Relaxed structures: MnCu7Sb4

In MnCu7Sb4, every Sb atom was replaced by As or Bi. Each began in the structure of MnCu7Sb4, and the atoms and the lattice relaxed within its symmetry.

MnCu7As4 (Amm2), held on the lattice of MnCu7Sb4, spin-polarized, relaxed in PBE (VASP):
{"group": "Amm2", "cell": {"a": 4.033, "b": 8.049, "c": 12.421}, "sites": [["As", "2a", 0, 0, 0.1084], ["As", "2a", 0, 0, 0.6137], ["As", "4e", 0.5, 0.238, 0.8872], ["Cu", "2a", 0, 0, 0.4041], ["Cu", "2a", 0, 0, 0.8973], ["Cu", "2b", 0.5, 0, 0.2592], ["Cu", "4d", 0, 0.242, 0.2485], ["Cu", "4e", 0.5, 0.2274, 0.1001], ["Mn", "2b", 0.5, 0, 0.7458]]}
